Computed properties of ZrHf3Al2N2 (P3m1)

ZrHf3Al2N2 was modelled from ZrTi3Al2N2 (P3m1; itself made from Ti2AlN by substitution) by replacing Ti by Hf.

VASP relaxed the cell in PBEsol, with PBE PAW potentials (N, Al, Zr_sv, Hf_pv), a 520 eV cutoff, Gaussian smearing of 0.1 eV. A copy was also relaxed with the machine-learned potential PET-OMat-S.

Computing times, on virtual CPUs of a shared server
Method | k-points | One run
PBEsol (VASP) | 15×15×3 | 95 s on 2 CPUs
r2SCAN (VASP) | 15×15×3 | 3.2 min on 4 CPUs
PET-OMat-S | n/a | under 1 s on 1 CPU
One run is the wall time to compute the 8-atom cell from scratch, at fixed geometry with those k-points, plus any analysis of its bands, orbitals and charges, which differs between methods.

The density of states is a broadened average over interpolated bands, and can be 20% or more from the value at the Fermi level itself.

Property | PBEsol | PET-OMat-S
Formation energy (eV/atom) | −1.217 | −1.114
Volume per atom (Å³) | 15.55 | 16.02
Bulk modulus (GPa) | n/a | 145
Density of states at E_F (states/eV per atom) | 0.35 | n/a

It has no band gap in PBEsol, and the states at the Fermi level are mainly Hf d and Zr d.

At 0 K, PET-OMat-S finds no imaginary vibration in a supercell of 32 atoms.

data_ZrHf3Al2N2
_symmetry_space_group_name_H-M 'P3m1'
_symmetry_Int_Tables_number 156
_cell_length_a 3.179
_cell_length_b 3.179
_cell_length_c 14.216
_cell_angle_alpha 90
_cell_angle_beta 90
_cell_angle_gamma 120
loop_
_atom_site_label
_atom_site_fract_x
_atom_site_fract_y
_atom_site_fract_z
N1 0 0 0.001
N2 0 0 0.4962
Al1 0.3333 0.6667 0.2496
Al2 0.6667 0.3333 0.7519
Hf1 0.3333 0.6667 0.9131
Hf2 0.6667 0.3333 0.4102
Hf3 0.6667 0.3333 0.0893
Zr1 0.3333 0.6667 0.5888